Relaxed structures: CoNiGe2

Biaxial strain was applied to CoNiGe2 in the (100) plane. Positive strain is tensile. Indices refer to the conventional cell of the ordered crystal (Pmc21). The atoms and the rest of the lattice relaxed, so that the only stress is the imposed one.

CoNiGe2 (Pmc21), -2% biaxial strain in the (100) plane, relaxed in PBE:
{"group": "Pmc2_1", "cell": {"a": 3.522, "b": 5.825, "c": 5.193}, "sites": [["Co", "2b", 0.5, 0.4497, 0.4918], ["Ge", "2a", 0, 0.3458, 0.1927], ["Ge", "2b", 0.5, 0.1669, 0.8096], ["Ni", "2a", 0, 0.057, 0.5059]]}

CoNiGe2 (Pmc21), -1% biaxial strain in the (100) plane, relaxed in PBE:
{"group": "Pmc2_1", "cell": {"a": 3.476, "b": 5.884, "c": 5.246}, "sites": [["Co", "2b", 0.5, 0.4497, 0.493], ["Ge", "2a", 0, 0.3429, 0.1934], ["Ge", "2b", 0.5, 0.1701, 0.8089], ["Ni", "2a", 0, 0.0571, 0.5047]]}

CoNiGe2 (Pmc21), +1% biaxial strain in the (100) plane, relaxed in PBE:
{"group": "Pmc2_1", "cell": {"a": 3.373, "b": 6.003, "c": 5.352}, "sites": [["Co", "2b", 0.5, 0.4484, 0.4952], ["Ge", "2a", 0, 0.337, 0.1945], ["Ge", "2b", 0.5, 0.1762, 0.8081], ["Ni", "2a", 0, 0.0568, 0.5022]]}

CoNiGe2 (Pmc21), +2% biaxial strain in the (100) plane, relaxed in PBE:
{"group": "Pmc2_1", "cell": {"a": 3.317, "b": 6.062, "c": 5.405}, "sites": [["Co", "2b", 0.5, 0.4473, 0.4962], ["Ge", "2a", 0, 0.334, 0.1949], ["Ge", "2b", 0.5, 0.1793, 0.8078], ["Ni", "2a", 0, 0.0564, 0.501]]}

CoNiGe2 (Pmc21), +2% biaxial strain in the (100) plane, other dimensions held, relaxed in PBE:
{"group": "Pmc2_1", "cell": {"a": 3.428, "b": 6.062, "c": 5.405}, "sites": [["Co", "2b", 0.5, 0.4507, 0.4965], ["Ge", "2a", 0, 0.3385, 0.1966], ["Ge", "2b", 0.5, 0.1757, 0.8061], ["Ni", "2a", 0, 0.0558, 0.5008]]}
